Relaxed structures: Hf5Si3

In Hf5Si3, one Hf atom in 20 (15-fold site) was replaced by Rh, Ce or Er. All runs used one cell of 32 atoms, in which the atoms and the lattice relaxed.

Rh substituting for Hf (15-fold site) in Hf5Si3 (P63/mcm), 1 in 20, relaxed in r2SCAN:
{"group": "Amm2", "cell": {"a": 10.956, "b": 13.418, "c": 7.896}, "sites": [["Hf", "2b", 0.5, 0, 0.2509], ["Hf", "4c", 0.2499, 0, 0.7443], ["Hf", "4d", 0, 0.1246, 0.8731], ["Hf", "4e", 0.5, 0.1253, 0.8713], ["Hf", "8f", 0.1241, 0.17, 0.5025], ["Hf", "8f", 0.2507, 0.1228, 0.1211], ["Hf", "8f", 0.3739, 0.1667, 0.4975], ["Rh", "2a", 0, 0, 0.2961], ["Si", "2a", 0, 0, 0.6081], ["Si", "2b", 0.5, 0, 0.6055], ["Si", "4c", 0.2422, 0, 0.3923], ["Si", "4d", 0, 0.1875, 0.1979], ["Si", "4e", 0.5, 0.1954, 0.1928], ["Si", "8f", 0.2521, 0.196, 0.8028]]}

Rh substituting for Hf (15-fold site) in Hf5Si3 (P63/mcm), 1 in 20, relaxed in PBEsol:
{"group": "Amm2", "cell": {"a": 10.868, "b": 13.343, "c": 7.853}, "sites": [["Hf", "2b", 0.5, 0, 0.2502], ["Hf", "4c", 0.2502, 0, 0.7448], ["Hf", "4d", 0, 0.124, 0.874], ["Hf", "4e", 0.5, 0.1248, 0.8719], ["Hf", "8f", 0.1241, 0.1699, 0.5027], ["Hf", "8f", 0.2502, 0.1223, 0.1209], ["Hf", "8f", 0.3738, 0.1666, 0.4976], ["Rh", "2a", 0, 0, 0.292], ["Si", "2a", 0, 0, 0.6069], ["Si", "2b", 0.5, 0, 0.6049], ["Si", "4c", 0.2418, 0, 0.3931], ["Si", "4d", 0, 0.1877, 0.1985], ["Si", "4e", 0.5, 0.1959, 0.1932], ["Si", "8f", 0.2519, 0.1964, 0.8025]]}

Rh substituting for Hf (15-fold site) in Hf5Si3 (P63/mcm), 1 in 20, relaxed in HISS:
{"group": "Amm2", "cell": {"a": 10.961, "b": 13.396, "c": 7.884}, "sites": [["Hf", "2b", 0.5, 0, 0.2499], ["Hf", "4c", 0.2496, 0, 0.7444], ["Hf", "4d", 0, 0.1246, 0.8732], ["Hf", "4e", 0.5, 0.1255, 0.8707], ["Hf", "8f", 0.1242, 0.1706, 0.503], ["Hf", "8f", 0.2509, 0.1231, 0.1204], ["Hf", "8f", 0.3739, 0.1663, 0.497], ["Rh", "2a", 0, 0, 0.3023], ["Si", "2a", 0, 0, 0.6096], ["Si", "2b", 0.5, 0, 0.6047], ["Si", "4c", 0.2406, 0, 0.3919], ["Si", "4d", 0, 0.1883, 0.1988], ["Si", "4e", 0.5, 0.1956, 0.1924], ["Si", "8f", 0.2528, 0.1963, 0.8023]]}

Rh substituting for Hf (15-fold site) in Hf5Si3 (P63/mcm), 1 in 20, relaxed in HSE06:
{"group": "Amm2", "cell": {"a": 10.986, "b": 13.431, "c": 7.907}, "sites": [["Hf", "2b", 0.5, 0, 0.2503], ["Hf", "4c", 0.2497, 0, 0.7444], ["Hf", "4d", 0, 0.1246, 0.8731], ["Hf", "4e", 0.5, 0.1255, 0.8707], ["Hf", "8f", 0.1241, 0.1704, 0.5029], ["Hf", "8f", 0.2508, 0.123, 0.1206], ["Hf", "8f", 0.3739, 0.1664, 0.4972], ["Rh", "2a", 0, 0, 0.301], ["Si", "2a", 0, 0, 0.6093], ["Si", "2b", 0.5, 0, 0.6049], ["Si", "4c", 0.2409, 0, 0.3919], ["Si", "4d", 0, 0.1878, 0.1986], ["Si", "4e", 0.5, 0.1955, 0.1924], ["Si", "8f", 0.2526, 0.1962, 0.8025]]}
